Computed properties of Cu2InGaO4 (Imm2)

The starting structure is that of CuInO2 (P6_3/mmc), with 1/2 of the In replaced by Ga in one ordered arrangement.

r2SCAN: meta-GGA DFT (VASP), gave the structure
HSE06: hybrid DFT (VASP), at the r2SCAN geometry
PBEsol: plane-wave DFT (Quantum ESPRESSO), relaxed for itself

Computing times, on virtual CPUs of a shared Intel Xeon server
Method | k-points | One run
r2SCAN (VASP) | 7×7×7 | not given
PBEsol (Quantum ESPRESSO) | 7×7×7 | 6.1 min on 16 CPUs
SCAN (VASP) | 7×7×7 | not given
HSE06 (VASP) | 4×4×4 | not given
One run is the wall time to compute the 16-atom cell from scratch, at fixed geometry with those k-points, plus any analysis of its bands, orbitals and charges, which differs between methods.

Property | r2SCAN | HSE06 | PBEsol
Band gap (eV) | 0.83 | 1.91 | 0.54
Formation energy (eV/atom) | −1.415 | n/a | −1.257
Volume per atom (Å³) | 12.34 | n/a | 12.20
Harmonic-mean electron mass (m_e) | 0.472 | n/a | n/a

In r2SCAN the gap is indirect; the valence edge is mainly Cu d; the conduction edge is mainly Cu d and O s.

At 0 K, the machine-learned potential SevenNet-0 finds no imaginary vibration in a supercell of 32 atoms.

The crystal is orthorhombic (Imm2). Its primitive cell in extended XYZ format, in Å:
16
Lattice="-3.1343 0 0 0 0 -5.4731 1.5671 -11.5121 -2.7365" pbc="T T T"
O -1.567 -3.907 -4.656
O -1.567 -9.671 -6.528
O -1.567 -7.589 -4.431
O 0 -1.841 -3.792
O 0 -3.923 -1.695
O 0 -9.66 -3.54
O 0 -7.605 -1.92
O -1.567 -1.852 -0.804
Cu 0 0 -3.867
Cu -1.567 -5.744 -4.54
Cu -1.567 0 -0.746
Cu 0 -5.768 -1.803
Ga 0 -2.896 -5.473
Ga -1.567 -8.616 -2.736
In 0 -8.648 -5.468
In -1.567 -2.864 -2.732

In has 6 O at 2.15 to 2.19 Å; Ga has 6 O at 1.98 to 2.05 Å.